Relaxed structures: Nb3Au

In Nb3Au, one Nb atom in 24 was replaced by Sc, W or Bi. All runs used one cell of 32 atoms, in which the atoms and the lattice relaxed.

Nb3Au (Pm-3n), relaxed in GAM (VASP):
{"group": "Pm-3n", "cell": {"a": 5.245}, "sites": [["Au", "2a", 0, 0, 0], ["Nb", "6d", 0, 0.25, 0.5]]}

Nb3Au (Pm-3n), relaxed in r2SCAN+D3(BJ)-ATM (our DFT code):
{"group": "Pm-3n", "cell": {"a": 5.201}, "sites": [["Au", "2a", 0, 0, 0], ["Nb", "6d", 0, 0.25, 0.5]]}

Sc substituting for Nb in Nb3Au (Pm-3n), 1 in 24, relaxed in r2SCAN (our DFT code):
{"group": "I-4m2", "cell": {"a": 10.441, "c": 10.475}, "sites": [["Au", "8i", 0, 0.2473, 0.8781], ["Au", "8i", 0, 0.25, 0.3779], ["Nb", "2b", 0, 0, 0.5], ["Nb", "2c", 0, 0.5, 0.25], ["Nb", "2d", 0, 0.5, 0.75], ["Nb", "4e", 0, 0, 0.2603], ["Nb", "4f", 0, 0.5, 0.5022], ["Nb", "16j", 0.1247, 0.2525, 0.1281], ["Nb", "16j", 0.1249, 0.2512, 0.6269], ["Sc", "2a", 0, 0, 0]]}

Sc substituting for Nb in Nb3Au (Pm-3n), 1 in 24, relaxed in PBEsol (our DFT code):
{"group": "I-4m2", "cell": {"a": 10.361, "c": 10.378}, "sites": [["Au", "8i", 0, 0.2478, 0.8777], ["Au", "8i", 0, 0.2501, 0.3774], ["Nb", "2b", 0, 0, 0.5], ["Nb", "2c", 0, 0.5, 0.25], ["Nb", "2d", 0, 0.5, 0.75], ["Nb", "4e", 0, 0, 0.2586], ["Nb", "4f", 0, 0.5, 0.5016], ["Nb", "16j", 0.1248, 0.2521, 0.1278], ["Nb", "16j", 0.1249, 0.2507, 0.6266], ["Sc", "2a", 0, 0, 0]]}

Sc substituting for Nb in Nb3Au (Pm-3n), 1 in 24, relaxed in GAM (VASP):
{"group": "I-4m2", "cell": {"a": 10.508, "c": 10.515}, "sites": [["Au", "8i", 0, 0.2489, 0.8763], ["Au", "8i", 0, 0.25, 0.3765], ["Nb", "2b", 0, 0, 0.5], ["Nb", "2c", 0, 0.5, 0.25], ["Nb", "2d", 0, 0.5, 0.75], ["Nb", "4e", 0, 0, 0.2575], ["Nb", "4f", 0, 0.5, 0.5012], ["Nb", "16j", 0.1249, 0.2504, 0.6258], ["Nb", "16j", 0.1252, 0.2524, 0.1273], ["Sc", "2a", 0, 0, 0]]}

Sc substituting for Nb in Nb3Au (Pm-3n), 1 in 24, relaxed in r2SCAN+D3(BJ)-ATM (our DFT code):
{"group": "I-4m2", "cell": {"a": 10.41, "c": 10.44}, "sites": [["Au", "8i", 0, 0.2472, 0.8783], ["Au", "8i", 0, 0.25, 0.3779], ["Nb", "2b", 0, 0, 0.5], ["Nb", "2c", 0, 0.5, 0.25], ["Nb", "2d", 0, 0.5, 0.75], ["Nb", "4e", 0, 0, 0.2599], ["Nb", "4f", 0, 0.5, 0.502], ["Nb", "16j", 0.1247, 0.2523, 0.1281], ["Nb", "16j", 0.1249, 0.2511, 0.627], ["Sc", "2a", 0, 0, 0]]}

Sc substituting for Nb in Nb3Au (Pm-3n), 1 in 24, relaxed in HSE06 (our DFT code):
{"group": "I-4m2", "cell": {"a": 10.407, "c": 10.457}, "sites": [["Au", "8i", 0, 0.2475, 0.8787], ["Au", "8i", 0, 0.2499, 0.3784], ["Nb", "2b", 0, 0, 0.5], ["Nb", "2c", 0, 0.5, 0.25], ["Nb", "2d", 0, 0.5, 0.75], ["Nb", "4e", 0, 0, 0.2628], ["Nb", "4f", 0, 0.5, 0.5035], ["Nb", "16j", 0.1245, 0.2528, 0.1285], ["Nb", "16j", 0.1245, 0.2512, 0.6276], ["Sc", "2a", 0, 0, 0]]}

W substituting for Nb in Nb3Au (Pm-3n), 1 in 24, relaxed in r2SCAN (our DFT code):
{"group": "I-4m2", "cell": {"a": 10.418, "c": 10.419}, "sites": [["Au", "8i", 0, 0.2516, 0.3743], ["Au", "8i", 0, 0.2522, 0.8742], ["Nb", "2b", 0, 0, 0.5], ["Nb", "2c", 0, 0.5, 0.25], ["Nb", "2d", 0, 0.5, 0.75], ["Nb", "4e", 0, 0, 0.2468], ["Nb", "4f", 0, 0.5, 0.0011], ["Nb", "16j", 0.1244, 0.2464, 0.1233], ["Nb", "16j", 0.1253, 0.2486, 0.6242], ["W", "2a", 0, 0, 0]]}

W substituting for Nb in Nb3Au (Pm-3n), 1 in 24, relaxed in PBEsol (our DFT code):
{"group": "I-4m2", "cell": {"a": 10.334, "c": 10.34}, "sites": [["Au", "8i", 0, 0.251, 0.3743], ["Au", "8i", 0, 0.2512, 0.8742], ["Nb", "2b", 0, 0, 0.5], ["Nb", "2c", 0, 0.5, 0.25], ["Nb", "2d", 0, 0.5, 0.75], ["Nb", "4e", 0, 0, 0.2476], ["Nb", "4f", 0, 0.5, 0.0008], ["Nb", "16j", 0.1244, 0.2474, 0.1234], ["Nb", "16j", 0.1254, 0.2492, 0.6243], ["W", "2a", 0, 0, 0]]}

W substituting for Nb in Nb3Au (Pm-3n), 1 in 24, relaxed in GAM (VASP):
{"group": "I-4m2", "cell": {"a": 10.47, "c": 10.48}, "sites": [["Au", "8i", 0, 0.2503, 0.8747], ["Au", "8i", 0, 0.2506, 0.3746], ["Nb", "2b", 0, 0, 0.5], ["Nb", "2c", 0, 0.5, 0.25], ["Nb", "2d", 0, 0.5, 0.75], ["Nb", "4e", 0, 0, 0.2479], ["Nb", "4f", 0, 0.5, 0.0005], ["Nb", "16j", 0.1243, 0.2475, 0.1236], ["Nb", "16j", 0.1254, 0.2496, 0.6247], ["W", "2a", 0, 0, 0]]}

W substituting for Nb in Nb3Au (Pm-3n), 1 in 24, relaxed in r2SCAN+D3(BJ)-ATM (our DFT code):
{"group": "I-4m2", "cell": {"a": 10.386, "c": 10.39}, "sites": [["Au", "8i", 0, 0.2516, 0.3743], ["Au", "8i", 0, 0.2521, 0.8742], ["Nb", "2b", 0, 0, 0.5], ["Nb", "2c", 0, 0.5, 0.25], ["Nb", "2d", 0, 0.5, 0.75], ["Nb", "4e", 0, 0, 0.2469], ["Nb", "4f", 0, 0.5, 0.001], ["Nb", "16j", 0.1244, 0.2467, 0.1233], ["Nb", "16j", 0.1253, 0.2486, 0.6243], ["W", "2a", 0, 0, 0]]}

W substituting for Nb in Nb3Au (Pm-3n), 1 in 24, relaxed in HSE06 (our DFT code):
{"group": "I-4m2", "cell": {"a": 10.397, "c": 10.359}, "sites": [["Au", "8i", 0, 0.2417, 0.8758], ["Au", "8i", 0, 0.2423, 0.3753], ["Nb", "2a", 0, 0, 0], ["Nb", "2b", 0, 0, 0.5], ["Nb", "2c", 0, 0.5, 0.25], ["Nb", "4e", 0, 0, 0.2509], ["Nb", "4f", 0, 0.5, 0.5034], ["Nb", "16j", 0.1236, 0.2581, 0.6262], ["Nb", "16j", 0.1261, 0.2564, 0.126], ["W", "2d", 0, 0.5, 0.75]]}

Bi substituting for Nb in Nb3Au (Pm-3n), 1 in 24, relaxed in r2SCAN (our DFT code):
{"group": "I-4m2", "cell": {"a": 10.474, "c": 10.507}, "sites": [["Au", "8i", 0, 0.2537, 0.3789], ["Au", "8i", 0, 0.2613, 0.8733], ["Bi", "2a", 0, 0, 0], ["Nb", "2b", 0, 0, 0.5], ["Nb", "2c", 0, 0.5, 0.25], ["Nb", "2d", 0, 0.5, 0.75], ["Nb", "4e", 0, 0, 0.2635], ["Nb", "4f", 0, 0.5, 0.0024], ["Nb", "16j", 0.1252, 0.2459, 0.626], ["Nb", "16j", 0.1255, 0.2508, 0.1276]]}

Bi substituting for Nb in Nb3Au (Pm-3n), 1 in 24, relaxed in PBEsol (our DFT code):
{"group": "I-4m2", "cell": {"a": 10.391, "c": 10.416}, "sites": [["Au", "8i", 0, 0.2529, 0.3784], ["Au", "8i", 0, 0.2596, 0.8733], ["Bi", "2a", 0, 0, 0], ["Nb", "2b", 0, 0, 0.5], ["Nb", "2c", 0, 0.5, 0.25], ["Nb", "2d", 0, 0.5, 0.75], ["Nb", "4e", 0, 0, 0.2632], ["Nb", "4f", 0, 0.5, 0.0017], ["Nb", "16j", 0.1254, 0.2467, 0.6258], ["Nb", "16j", 0.1256, 0.2514, 0.1276]]}

Bi substituting for Nb in Nb3Au (Pm-3n), 1 in 24, relaxed in GAM (VASP):
{"group": "I-4m2", "cell": {"a": 10.529, "c": 10.556}, "sites": [["Au", "8i", 0, 0.2513, 0.3772], ["Au", "8i", 0, 0.2566, 0.8733], ["Bi", "2a", 0, 0, 0], ["Nb", "2b", 0, 0, 0.5], ["Nb", "2c", 0, 0.5, 0.25], ["Nb", "2d", 0, 0.5, 0.75], ["Nb", "4e", 0, 0, 0.2617], ["Nb", "4f", 0, 0.5, 0.001], ["Nb", "16j", 0.1252, 0.248, 0.6253], ["Nb", "16j", 0.1256, 0.2523, 0.1275]]}

Bi substituting for Nb in Nb3Au (Pm-3n), 1 in 24, relaxed in r2SCAN+D3(BJ)-ATM (our DFT code):
{"group": "I-4m2", "cell": {"a": 10.441, "c": 10.472}, "sites": [["Au", "8i", 0, 0.2537, 0.3789], ["Au", "8i", 0, 0.2609, 0.8735], ["Bi", "2a", 0, 0, 0], ["Nb", "2b", 0, 0, 0.5], ["Nb", "2c", 0, 0.5, 0.25], ["Nb", "2d", 0, 0.5, 0.75], ["Nb", "4e", 0, 0, 0.2634], ["Nb", "4f", 0, 0.5, 0.0024], ["Nb", "16j", 0.1252, 0.2459, 0.626], ["Nb", "16j", 0.1255, 0.2506, 0.1277]]}

Bi substituting for Nb in Nb3Au (Pm-3n), 1 in 24, relaxed in HSE06 (our DFT code):
{"group": "I-4m2", "cell": {"a": 10.434, "c": 10.471}, "sites": [["Au", "8i", 0, 0.2565, 0.3798], ["Au", "8i", 0, 0.2641, 0.874], ["Bi", "2a", 0, 0, 0], ["Nb", "2b", 0, 0, 0.5], ["Nb", "2c", 0, 0.5, 0.25], ["Nb", "2d", 0, 0.5, 0.75], ["Nb", "4e", 0, 0, 0.2635], ["Nb", "4f", 0, 0.5, 0.0042], ["Nb", "16j", 0.1245, 0.2437, 0.6267], ["Nb", "16j", 0.1254, 0.248, 0.1282]]}
